Relaxed structures: Nb3Ru7Ir2

One point defect at a time was put into Nb3Ru7Ir2: Ru vacancy (site 1 of 4); Ru vacancy (site 4 of 4). The perfect cell has 48 atoms. Its lattice was held, and the atoms relaxed.

Nb3Ru7Ir2 (P-4m2), relaxed in r2SCAN:
{"group": "P-4m2", "cell": {"a": 3.874, "c": 11.65}, "sites": [["Ir", "2g", 0, 0.5, 0.8333], ["Nb", "1a", 0, 0, 0], ["Nb", "2e", 0, 0, 0.3346], ["Ru", "1b", 0.5, 0.5, 0], ["Ru", "2f", 0.5, 0.5, 0.334], ["Ru", "2g", 0, 0.5, 0.1671], ["Ru", "2g", 0, 0.5, 0.4997]]}

Nb3Ru7Ir2 (P-4m2), relaxed in PBEsol:
{"group": "P-4m2", "cell": {"a": 3.853, "c": 11.597}, "sites": [["Ir", "2g", 0, 0.5, 0.1667], ["Nb", "1b", 0.5, 0.5, 0], ["Nb", "2f", 0.5, 0.5, 0.3347], ["Ru", "1a", 0, 0, 0], ["Ru", "2e", 0, 0, 0.3341], ["Ru", "2g", 0, 0.5, 0.5003], ["Ru", "2g", 0, 0.5, 0.8329]]}

Nb3Ru7Ir2 (P-4m2), relaxed in r2SCAN+D3(BJ)-ATM:
{"group": "P-4m2", "cell": {"a": 3.866, "c": 11.627}, "sites": [["Ir", "2g", 0, 0.5, 0.8333], ["Nb", "1a", 0, 0, 0], ["Nb", "2e", 0, 0, 0.3346], ["Ru", "1b", 0.5, 0.5, 0], ["Ru", "2f", 0.5, 0.5, 0.334], ["Ru", "2g", 0, 0.5, 0.1671], ["Ru", "2g", 0, 0.5, 0.4997]]}

A neutral Ru vacancy (site 1 of 4) in Nb3Ru7Ir2 (P-4m2), 48-atom cell, relaxed in r2SCAN:
{"group": "Imm2", "cell": {"a": 7.748, "b": 7.748, "c": 23.299}, "sites": [["Ir", "2a", 0, 0, 0.167], ["Ir", "2a", 0, 0, 0.6665], ["Ir", "2b", 0, 0.5, 0.1679], ["Ir", "2b", 0, 0.5, 0.668], ["Ir", "8e", 0.249, 0.2522, 0.3334], ["Nb", "4c", 0.2461, 0, 0.2512], ["Nb", "4c", 0.2472, 0, 0.4161], ["Nb", "4c", 0.2477, 0, 0.7493], ["Nb", "4c", 0.2479, 0, 0.9181], ["Nb", "4c", 0.2487, 0.5, 0.5824], ["Nb", "4c", 0.2489, 0.5, 0.0831], ["Ru", "2a", 0, 0, 0.0001], ["Ru", "2a", 0, 0, 0.4997], ["Ru", "2a", 0, 0, 0.8335], ["Ru", "2b", 0, 0.5, 0.3335], ["Ru", "2b", 0, 0.5, 0.498], ["Ru", "2b", 0, 0.5, 0.8335], ["Ru", "2b", 0, 0.5, 0.9986], ["Ru", "4d", 0, 0.2496, 0.5834], ["Ru", "4d", 0, 0.2501, 0.0828], ["Ru", "4d", 0, 0.2511, 0.7499], ["Ru", "4d", 0, 0.2512, 0.2512], ["Ru", "4d", 0, 0.2514, 0.9172], ["Ru", "4d", 0, 0.2518, 0.4157], ["Ru", "8e", 0.2497, 0.2513, 0.6667], ["Ru", "8e", 0.2498, 0.2514, 0.9998]]}

A neutral Ru vacancy (site 1 of 4) in Nb3Ru7Ir2 (P-4m2), 48-atom cell, relaxed in PBEsol:
{"group": "Imm2", "cell": {"a": 7.705, "b": 7.705, "c": 23.194}, "sites": [["Ir", "2a", 0, 0, 0.1677], ["Ir", "2a", 0, 0, 0.6681], ["Ir", "2b", 0, 0.5, 0.1669], ["Ir", "2b", 0, 0.5, 0.6665], ["Ir", "8e", 0.2491, 0.2475, 0.3335], ["Nb", "4c", 0.2457, 0.5, 0.2514], ["Nb", "4c", 0.2467, 0.5, 0.416], ["Nb", "4c", 0.2481, 0.5, 0.918], ["Nb", "4c", 0.2481, 0.5, 0.7494], ["Nb", "4c", 0.2489, 0, 0.5823], ["Nb", "4c", 0.2491, 0, 0.083], ["Ru", "2a", 0, 0, 0.3335], ["Ru", "2a", 0, 0, 0.4983], ["Ru", "2a", 0, 0, 0.8335], ["Ru", "2a", 0, 0, 0.9986], ["Ru", "2b", 0, 0.5, 0.0001], ["Ru", "2b", 0, 0.5, 0.4997], ["Ru", "2b", 0, 0.5, 0.8335], ["Ru", "4d", 0, 0.2479, 0.416], ["Ru", "4d", 0, 0.2484, 0.9172], ["Ru", "4d", 0, 0.2485, 0.251], ["Ru", "4d", 0, 0.2486, 0.7499], ["Ru", "4d", 0, 0.2498, 0.0827], ["Ru", "4d", 0, 0.2502, 0.5833], ["Ru", "8e", 0.2496, 0.2487, 0.6667], ["Ru", "8e", 0.2497, 0.2485, 0.9998]]}

A neutral Ru vacancy (site 1 of 4) in Nb3Ru7Ir2 (P-4m2), 48-atom cell, relaxed in r2SCAN+D3(BJ)-ATM:
{"group": "Imm2", "cell": {"a": 7.732, "b": 7.732, "c": 23.254}, "sites": [["Ir", "2a", 0, 0, 0.167], ["Ir", "2a", 0, 0, 0.6665], ["Ir", "2b", 0, 0.5, 0.1679], ["Ir", "2b", 0, 0.5, 0.668], ["Ir", "8e", 0.2489, 0.252, 0.3334], ["Nb", "4c", 0.2458, 0, 0.2513], ["Nb", "4c", 0.2469, 0, 0.4161], ["Nb", "4c", 0.2477, 0, 0.7493], ["Nb", "4c", 0.2479, 0, 0.9181], ["Nb", "4c", 0.2487, 0.5, 0.5824], ["Nb", "4c", 0.2489, 0.5, 0.083], ["Ru", "2a", 0, 0, 0], ["Ru", "2a", 0, 0, 0.4997], ["Ru", "2a", 0, 0, 0.8335], ["Ru", "2b", 0, 0.5, 0.3335], ["Ru", "2b", 0, 0.5, 0.498], ["Ru", "2b", 0, 0.5, 0.8335], ["Ru", "2b", 0, 0.5, 0.9986], ["Ru", "4d", 0, 0.2496, 0.5834], ["Ru", "4d", 0, 0.2501, 0.0828], ["Ru", "4d", 0, 0.2511, 0.2512], ["Ru", "4d", 0, 0.2512, 0.7499], ["Ru", "4d", 0, 0.2514, 0.9172], ["Ru", "4d", 0, 0.2516, 0.4157], ["Ru", "8e", 0.2497, 0.2513, 0.6667], ["Ru", "8e", 0.2498, 0.2514, 0.9998]]}

A neutral Ru vacancy (site 4 of 4) in Nb3Ru7Ir2 (P-4m2), 48-atom cell, relaxed in r2SCAN:
{"group": "Imm2", "cell": {"a": 7.748, "b": 7.748, "c": 23.299}, "sites": [["Ir", "4c", 0.2486, 0.5, 0.3331], ["Ir", "4c", 0.2492, 0.5, 0.8341], ["Ir", "4d", 0, 0.2483, 0.6668], ["Ir", "4d", 0, 0.2485, 0.1664], ["Nb", "8e", 0.2478, 0.2531, 0.4172], ["Nb", "8e", 0.2489, 0.2513, 0.0831], ["Nb", "8e", 0.2493, 0.2511, 0.7497], ["Ru", "2a", 0, 0, 0.0812], ["Ru", "2a", 0, 0, 0.2517], ["Ru", "2a", 0, 0, 0.4173], ["Ru", "2a", 0, 0, 0.5813], ["Ru", "2a", 0, 0, 0.7513], ["Ru", "2a", 0, 0, 0.9168], ["Ru", "2b", 0, 0.5, 0.0837], ["Ru", "2b", 0, 0.5, 0.2502], ["Ru", "2b", 0, 0.5, 0.5839], ["Ru", "2b", 0, 0.5, 0.7493], ["Ru", "2b", 0, 0.5, 0.9169], ["Ru", "4c", 0.2458, 0.5, 0.5007], ["Ru", "4c", 0.2485, 0.5, 0.999], ["Ru", "4c", 0.2488, 0, 0.1667], ["Ru", "4c", 0.2488, 0, 0.6662], ["Ru", "4d", 0, 0.2508, 0.9989], ["Ru", "4d", 0, 0.2518, 0.8343], ["Ru", "4d", 0, 0.2527, 0.5002], ["Ru", "4d", 0, 0.2531, 0.3332]]}

A neutral Ru vacancy (site 4 of 4) in Nb3Ru7Ir2 (P-4m2), 48-atom cell, relaxed in PBEsol:
{"group": "Imm2", "cell": {"a": 7.705, "b": 7.705, "c": 23.194}, "sites": [["Ir", "4c", 0.2487, 0.5, 0.333], ["Ir", "4c", 0.2491, 0.5, 0.8342], ["Ir", "4d", 0, 0.2486, 0.6668], ["Ir", "4d", 0, 0.2487, 0.1664], ["Nb", "8e", 0.247, 0.2537, 0.4173], ["Nb", "8e", 0.249, 0.2512, 0.0829], ["Nb", "8e", 0.2493, 0.2511, 0.7498], ["Ru", "2a", 0, 0, 0.0814], ["Ru", "2a", 0, 0, 0.2515], ["Ru", "2a", 0, 0, 0.4172], ["Ru", "2a", 0, 0, 0.5815], ["Ru", "2a", 0, 0, 0.7511], ["Ru", "2a", 0, 0, 0.9169], ["Ru", "2b", 0, 0.5, 0.0835], ["Ru", "2b", 0, 0.5, 0.2501], ["Ru", "2b", 0, 0.5, 0.5838], ["Ru", "2b", 0, 0.5, 0.7494], ["Ru", "2b", 0, 0.5, 0.917], ["Ru", "4c", 0.2463, 0.5, 0.5008], ["Ru", "4c", 0.2486, 0.5, 0.999], ["Ru", "4c", 0.2489, 0, 0.1667], ["Ru", "4c", 0.249, 0, 0.6662], ["Ru", "4d", 0, 0.2508, 0.9989], ["Ru", "4d", 0, 0.2517, 0.8344], ["Ru", "4d", 0, 0.2525, 0.5004], ["Ru", "4d", 0, 0.2528, 0.3331]]}

A neutral Ru vacancy (site 4 of 4) in Nb3Ru7Ir2 (P-4m2), 48-atom cell, relaxed in r2SCAN+D3(BJ)-ATM:
{"group": "Imm2", "cell": {"a": 7.732, "b": 7.732, "c": 23.254}, "sites": [["Ir", "4c", 0.2485, 0.5, 0.3331], ["Ir", "4c", 0.2492, 0.5, 0.8341], ["Ir", "4d", 0, 0.2483, 0.6668], ["Ir", "4d", 0, 0.2485, 0.1664], ["Nb", "8e", 0.2475, 0.2533, 0.4172], ["Nb", "8e", 0.2489, 0.2513, 0.0831], ["Nb", "8e", 0.2493, 0.2511, 0.7497], ["Ru", "2a", 0, 0, 0.0812], ["Ru", "2a", 0, 0, 0.2517], ["Ru", "2a", 0, 0, 0.4173], ["Ru", "2a", 0, 0, 0.5813], ["Ru", "2a", 0, 0, 0.7513], ["Ru", "2a", 0, 0, 0.9168], ["Ru", "2b", 0, 0.5, 0.0836], ["Ru", "2b", 0, 0.5, 0.2501], ["Ru", "2b", 0, 0.5, 0.5839], ["Ru", "2b", 0, 0.5, 0.7494], ["Ru", "2b", 0, 0.5, 0.9169], ["Ru", "4c", 0.2456, 0.5, 0.5006], ["Ru", "4c", 0.2486, 0.5, 0.999], ["Ru", "4c", 0.2488, 0, 0.1667], ["Ru", "4c", 0.2489, 0, 0.6662], ["Ru", "4d", 0, 0.2508, 0.9989], ["Ru", "4d", 0, 0.2518, 0.8343], ["Ru", "4d", 0, 0.2529, 0.5001], ["Ru", "4d", 0, 0.2532, 0.3333]]}
